Relaxed structures: La3Sb

In La3Sb, one Sb atom in 8 was replaced by Si, Ga or Ge. All runs used one cell of 32 atoms, in which the atoms and the lattice relaxed.

La3Sb (Pm-3m), relaxed in HSE06:
{"group": "Pm-3m", "cell": {"a": 5.005}, "sites": [["La", "3c", 0, 0.5, 0.5], ["Sb", "1a", 0, 0, 0]]}

Si substituting for Sb in La3Sb (Pm-3m), 1 in 8, relaxed in r2SCAN:
{"group": "Pm-3m", "cell": {"a": 9.975}, "sites": [["La", "12i", 0, 0.2431, 0.2431], ["La", "12j", 0.2508, 0.2508, 0.5], ["Sb", "1b", 0.5, 0.5, 0.5], ["Sb", "3c", 0, 0.5, 0.5], ["Sb", "3d", 0, 0, 0.5], ["Si", "1a", 0, 0, 0]]}

Si substituting for Sb in La3Sb (Pm-3m), 1 in 8, relaxed in PBEsol:
{"group": "Pm-3m", "cell": {"a": 9.783}, "sites": [["La", "12i", 0, 0.2443, 0.2443], ["La", "12j", 0.2498, 0.2498, 0.5], ["Sb", "1b", 0.5, 0.5, 0.5], ["Sb", "3c", 0, 0.5, 0.5], ["Sb", "3d", 0, 0, 0.5], ["Si", "1a", 0, 0, 0]]}

Si substituting for Sb in La3Sb (Pm-3m), 1 in 8, relaxed in HSE06:
{"group": "Pm-3m", "cell": {"a": 9.978}, "sites": [["La", "12i", 0, 0.2437, 0.2437], ["La", "12j", 0.2507, 0.2507, 0.5], ["Sb", "1b", 0.5, 0.5, 0.5], ["Sb", "3c", 0, 0.5, 0.5], ["Sb", "3d", 0, 0, 0.5], ["Si", "1a", 0, 0, 0]]}

Ga substituting for Sb in La3Sb (Pm-3m), 1 in 8, relaxed in r2SCAN:
{"group": "Pm-3m", "cell": {"a": 9.993}, "sites": [["Ga", "1a", 0, 0, 0], ["La", "12i", 0, 0.2462, 0.2462], ["La", "12j", 0.2504, 0.2504, 0.5], ["Sb", "1b", 0.5, 0.5, 0.5], ["Sb", "3c", 0, 0.5, 0.5], ["Sb", "3d", 0, 0, 0.5]]}

Ga substituting for Sb in La3Sb (Pm-3m), 1 in 8, relaxed in PBEsol:
{"group": "Pm-3m", "cell": {"a": 9.8}, "sites": [["Ga", "1a", 0, 0, 0], ["La", "12i", 0, 0.2476, 0.2476], ["La", "12j", 0.2496, 0.2496, 0.5], ["Sb", "1b", 0.5, 0.5, 0.5], ["Sb", "3c", 0, 0.5, 0.5], ["Sb", "3d", 0, 0, 0.5]]}

Ga substituting for Sb in La3Sb (Pm-3m), 1 in 8, relaxed in HSE06:
{"group": "Pm-3m", "cell": {"a": 10.001}, "sites": [["Ga", "1a", 0, 0, 0], ["La", "12i", 0, 0.247, 0.247], ["La", "12j", 0.2505, 0.2505, 0.5], ["Sb", "1b", 0.5, 0.5, 0.5], ["Sb", "3c", 0, 0.5, 0.5], ["Sb", "3d", 0, 0, 0.5]]}

Ge substituting for Sb in La3Sb (Pm-3m), 1 in 8, relaxed in r2SCAN:
{"group": "Pm-3m", "cell": {"a": 9.98}, "sites": [["Ge", "1a", 0, 0, 0], ["La", "12i", 0, 0.2446, 0.2446], ["La", "12j", 0.2508, 0.2508, 0.5], ["Sb", "1b", 0.5, 0.5, 0.5], ["Sb", "3c", 0, 0.5, 0.5], ["Sb", "3d", 0, 0, 0.5]]}

Ge substituting for Sb in La3Sb (Pm-3m), 1 in 8, relaxed in PBEsol:
{"group": "Pm-3m", "cell": {"a": 9.789}, "sites": [["Ge", "1a", 0, 0, 0], ["La", "12i", 0, 0.2457, 0.2457], ["La", "12j", 0.2499, 0.2499, 0.5], ["Sb", "1b", 0.5, 0.5, 0.5], ["Sb", "3c", 0, 0.5, 0.5], ["Sb", "3d", 0, 0, 0.5]]}

Ge substituting for Sb in La3Sb (Pm-3m), 1 in 8, relaxed in HSE06:
{"group": "Pm-3m", "cell": {"a": 9.985}, "sites": [["Ge", "1a", 0, 0, 0], ["La", "12i", 0, 0.2453, 0.2453], ["La", "12j", 0.2508, 0.2508, 0.5], ["Sb", "1b", 0.5, 0.5, 0.5], ["Sb", "3c", 0, 0.5, 0.5], ["Sb", "3d", 0, 0, 0.5]]}
